Computed properties of ScY2Ga2N5 (Imm2)

ScY2Ga2N5 was derived from ScIn2Ga2N5 (Imm2; itself made from InN by substitution) by replacing In by Y.

We optimised the atoms and lattice with plane-wave PBEsol in VASP, keeping the symmetry. We then ran the hybrid HSE06 (VASP) on the result. For comparison we relaxed it with the machine-learned potential PET-OMAD-S and r2SCAN (VASP).

Computing times, on virtual CPUs of a shared Intel Xeon server
Method | k-points | One run
PBEsol (VASP) | 8×8×8 | 3.4 min on 2 CPUs
r2SCAN (VASP) | 8×8×8 | 3.4 min on 4 CPUs
mTASK (VASP) | 8×8×8 | 28 min on 2 CPUs
HSE06 (VASP) | 5×5×5 | 36 min on 16 CPUs
PET-OMAD-S | n/a | under 1 s on 1 CPU
One run is the wall time to compute the 10-atom cell from scratch, at fixed geometry with those k-points, plus any analysis of its bands, orbitals and charges, which differs between methods.

The crystal is orthorhombic (Imm2). Its primitive cell in POSCAR format:
ScY2Ga2N5
1.0
0 -3.4454 0
-3.4537 0 0
1.7268 -1.7227 -12.0855
N Sc Ga Y
5 1 2 2
Direct
0.857 0.643 0.2859
0.2415 0.2585 0.517
0.6554 0.8446 0.6891
0.0408 0.4592 0.9183
0.4553 0.0447 0.0893
0.4066 0.5934 0.1867
0.9978 0.0022 0.0045
0.1984 0.8016 0.6033
0.799 0.201 0.402
0.5981 0.4019 0.8038

Y has 4 N at 2.21 to 2.22 Å; Sc has 4 N at 2.09 to 2.10 Å; Ga has 4 N at 2.00 to 2.02 Å.

At 0 K, PBEsol finds no imaginary vibration at the zone centre.

Property | PBEsol | HSE06 | PET-OMAD-S | r2SCAN
Band gap (eV) | 1.03 | 2.32 | n/a | 1.45
Formation energy (eV/atom) | −1.082 | n/a | −1.097 | n/a
Volume per atom (Å³) | 14.38 | n/a | 14.36 | 14.61
Bulk modulus (GPa) | 140 | n/a | 138 | 142
Harmonic-mean electron mass (m_e) | 0.280 | n/a | n/a | n/a
Harmonic-mean hole mass (m_e) | 2.89 | n/a | n/a | n/a
Shear modulus (GPa) | 36 | n/a | 38 | 39
Debye temperature from elasticity (K) | 371 | n/a | 379 | 388

In PBEsol the gap is indirect; the valence edge is mainly N p.